Crystal record: PbBiO2F (P21/m)

The starting structure is a calculated one from the Alexandria database (agm004998545).

We optimised the atoms and lattice with plane-wave HSE06 in our DFT code, keeping the symmetry. We then ran MS-B86bl (VASP) on the result. For comparison we relaxed it with r2SCAN (our DFT code) and the machine-learned potential SevenNet-l3i5.

Computing times, on virtual CPUs of a shared AMD EPYC server
Method | k-points | One run
HSE06 (our DFT code) | 4×6×3 | 71 s on 2 CPUs
HSE06 (VASP) | 3×4×2 | not given
r2SCAN (our DFT code) | 4×6×3 | 63 s on 1 CPU
MS-B86bl (VASP) | 4×6×3 | not given
r2SCAN+rVV10 (our DFT code) | 4×6×3 | 32 s on 1 CPU
HISS (our DFT code) | 3×4×2 | 71 s on 1 CPU
SevenNet-l3i5 | n/a | under 1 s on 1 CPU
One run is the wall time to compute the 10-atom cell from scratch, at fixed geometry with those k-points, plus any analysis of its bands, orbitals and charges, which differs between methods. Semilocal runs correct the energies, forces and stresses of HSE06 (VASP) and HISS (our DFT code) for a coarse k-mesh, and a single run's time leaves them out.

Spin-orbit coupling is left out of the properties listed below, though the crystal holds Bi and Pb. MS-B86bl is a meta-GGA “made simple”, meant for molecules on metals. MS-B86bl typically makes a semiconductor's gap 0.8 eV too narrow.

The crystal is monoclinic (P21/m). Its primitive cell in POSCAR format:
PbBiO2F
1.0
6.6369 0 -0.0889
0 3.8528 0
-2.8698 0 7.2451
O F Pb Bi
4 2 2 2
Direct
0.3868 0.75 0.3766
0.6132 0.25 0.6234
0.8756 0.75 0.8679
0.1244 0.25 0.1321
0.1868 0.75 0.6509
0.8132 0.25 0.3491
0.2495 0.75 0.0348
0.7505 0.25 0.9652
0.7482 0.75 0.5521
0.2518 0.25 0.4479

Bi has 3 F at 2.63 to 2.71 and 4 O at 2.26 to 2.28 Å; Pb has 1 F at 2.86 and 4 O at 2.32 to 2.47 Å.

At 0 K, PBEsol in our DFT code finds no imaginary vibration at the zone centre.

Property | Method and value
Band gap (eV) | HSE06 gives 3.30, r2SCAN gives 2.67, MS-B86bl gives 2.47
Formation energy (eV/atom) | HSE06 gives −1.482, r2SCAN gives −1.655, SevenNet-l3i5 gives −1.575
Volume per atom (Å³) | HSE06 gives 18.43, r2SCAN gives 18.24, SevenNet-l3i5 gives 18.99
Bulk modulus (GPa) | SevenNet-l3i5 gives 48
Harmonic-mean electron mass (m_e) | r2SCAN gives 0.571, MS-B86bl gives 0.577
Shear modulus (GPa) | SevenNet-l3i5 gives 18

In HSE06 the gap is indirect.